Tetragonal XeBr2 from first principles

XeBr2 was derived from XeF2 (I4/mmm) by replacing F by Br.

How was it computed?
Structure relaxed by HSE06+D3 in the program VASP. Relaxed separately: r2SCAN+D3(BJ) (our DFT code) and the machine-learned potential SevenNet-0+D3(BJ).

Computing times, on virtual CPUs of a shared AMD EPYC server
Method | k-points | One run
HSE06+D3 (VASP) | 4×4×4 | not given
r2SCAN+D3(BJ) (our DFT code) | 8×8×8 | 49 s on 1 CPU
r2SCAN+D4 (our DFT code) | 8×8×8 | 31 s on 1 CPU
r2SCANh (our DFT code) | 5×5×5 | 88 s on 2 CPUs
SevenNet-0+D3(BJ) | n/a | under 1 s on 1 CPU
One run is the wall time to compute the 3-atom cell from scratch, at fixed geometry with those k-points, plus any analysis of its bands, orbitals and charges, which differs between methods. Semilocal runs correct the energies, forces and stresses of HSE06+D3 (VASP) for a coarse k-mesh, and a single run's time leaves them out.

A machine-learned potential finds that this structure, once disturbed, distorts and gains at least 25 meV per atom. Spin-orbit coupling is left out of the properties listed below, though the crystal holds Xe. The formation energy's elemental references include the Br2 molecule. HSE06+D3 (VASP): In tests on layered crystals, this functional mostly had a layer's own lattice within 1%, but put the layers 2 to 3% too far apart.

Where are the atoms?
data_XeBr2
_symmetry_space_group_name_H-M 'I4/mmm'
_symmetry_Int_Tables_number 139
_cell_length_a 5.854
_cell_length_b 5.854
_cell_length_c 9.467
_cell_angle_alpha 90
_cell_angle_beta 90
_cell_angle_gamma 90
loop_
_atom_site_label
_atom_site_fract_x
_atom_site_fract_y
_atom_site_fract_z
Br1 0 0 0.3793
Xe1 0 0 0

What is known of its stability?
At 0 K, rVV10 in the program Quantum ESPRESSO finds no imaginary vibration at the zone centre, though SevenNet-0+D3(BJ) finds almost no stiffness against one strain.

What does the calculation predict?
Property | HSE06+D3 | r2SCAN+D3(BJ) | SevenNet-0+D3(BJ)
Band gap (eV) | 3.42 | 2.19 | n/a
Formation energy (eV/atom) | n/a | −0.109 | −0.037
Volume per atom (Å³) | 54.06 | 46.95 | 40.23
Highest TO phonon at Γ (cm⁻¹) | n/a | n/a | 351

In HSE06+D3 the gap is indirect; the valence edge is mainly Br p. rVV10 in the program Quantum ESPRESSO disagrees on the highest TO phonon at Γ, giving 261 cm⁻¹. The Bethe-Salpeter method HSE06+BSE in the program VASP has no result, as its attraction between an electron and a hole came out nearly as large as the gap, or larger.